Relaxed structures: Pd3AlPb2Br2

Hydrostatic pressure was applied to Pd3AlPb2Br2. The atoms and the lattice relaxed at each pressure.

Pd3AlPb2Br2 (Imm2), at 1.5 GPa, relaxed in rev-vdW-DF2 (VASP):
{"group": "Imm2", "cell": {"a": 3.933, "b": 4.436, "c": 21.281}, "sites": [["Al", "2b", 0, 0.5, 0.4724], ["Br", "2b", 0, 0.5, 0.2255], ["Br", "2b", 0, 0.5, 0.8186], ["Pb", "2a", 0, 0, 0.6265], ["Pb", "2b", 0, 0.5, 0.992], ["Pd", "2a", 0, 0, 0.0634], ["Pd", "2a", 0, 0, 0.4047], ["Pd", "2a", 0, 0, 0.8968]]}

Pd3AlPb2Br2 (Imm2), at 3 GPa, relaxed in rev-vdW-DF2 (VASP):
{"group": "Imm2", "cell": {"a": 3.92, "b": 4.394, "c": 20.796}, "sites": [["Al", "2b", 0, 0.5, 0.4726], ["Br", "2b", 0, 0.5, 0.2282], ["Br", "2b", 0, 0.5, 0.8154], ["Pb", "2a", 0, 0, 0.6275], ["Pb", "2b", 0, 0.5, 0.9921], ["Pd", "2a", 0, 0, 0.0666], ["Pd", "2a", 0, 0, 0.4029], ["Pd", "2a", 0, 0, 0.8947]]}

Pd3AlPb2Br2 (Imm2), at 4.5 GPa, relaxed in rev-vdW-DF2 (VASP):
{"group": "Imm2", "cell": {"a": 3.915, "b": 4.361, "c": 20.379}, "sites": [["Al", "2b", 0, 0.5, 0.4729], ["Br", "2b", 0, 0.5, 0.2301], ["Br", "2b", 0, 0.5, 0.8128], ["Pb", "2a", 0, 0, 0.6282], ["Pb", "2b", 0, 0.5, 0.9921], ["Pd", "2a", 0, 0, 0.0692], ["Pd", "2a", 0, 0, 0.4015], ["Pd", "2a", 0, 0, 0.8931]]}
